Computed properties of Sn2AsTeSe3 (C2)

Sn2AsTeSe3 was built from Sn2SbSe4 (Fdd2) by replacing 25% of the Se by Te in an ordered pattern, then replacing Sb by As.

Method
We optimised the atoms and lattice with plane-wave r2SCAN in VASP, keeping the symmetry. For comparison we relaxed it with PBEsol (GPAW) and the machine-learned potential SevenNet-0.

Computing times, on virtual CPUs of a shared Intel Xeon server
Method | k-points | One run
r2SCAN (VASP) | 5×5×5 | not given
r2SCAN (GPAW) | 5×5×5 | 11 min on 8 CPUs
PBEsol (GPAW) | 5×5×5 | 4.4 min on 8 CPUs
SevenNet-0 | n/a | under 1 s on 1 CPU
One run is the wall time to compute the 14-atom cell from scratch, at fixed geometry with those k-points, plus any analysis of its bands, orbitals and charges, which differs between methods.

The density of states is a broadened average over interpolated bands, and can be 20% or more from the value at the Fermi level itself.

Structure
The crystal is monoclinic (C2). Its primitive cell in fractional coordinates:
a, b, c = 8.196, 8.04, 9.73 Å; α, β, γ = 53.92°, 52.45°, 76.38°
Se 0.2815 0.1781 0.0707
Se 0.1781 0.2815 0.4696
Se 0.7942 0.1716 0.0577
Se 0.1716 0.7942 0.9765
Se 0.2788 0.7378 0.5302
Se 0.7378 0.2788 0.4532
Te 0.7737 0.7152 0.5557
Te 0.7152 0.7737 0.9554
Sn 0.7274 0.2461 0.7714
Sn 0.2461 0.7274 0.255
Sn 0.0371 0.4771 0.9847
Sn 0.4771 0.0371 0.5011
As 0.7976 0.7976 0.2024
As 0.0256 0.0256 0.4744

Properties
Method | Formation energy (eV/atom) | Volume per atom (Å³) | Density of states within 0.4 eV of E_F (states/eV per atom)
r2SCAN | −0.196 | 28.79 | 0.31
PBEsol | −0.206 | 27.63 | 0.32
SevenNet-0 | −0.257 | 29.79 | n/a

It has no band gap in r2SCAN, and the states at the Fermi level are mainly Se p and Sn s.

Stability
At 0 K, SevenNet-0 finds it unstable, with imaginary vibration at the zone centre (down to 64i cm⁻¹).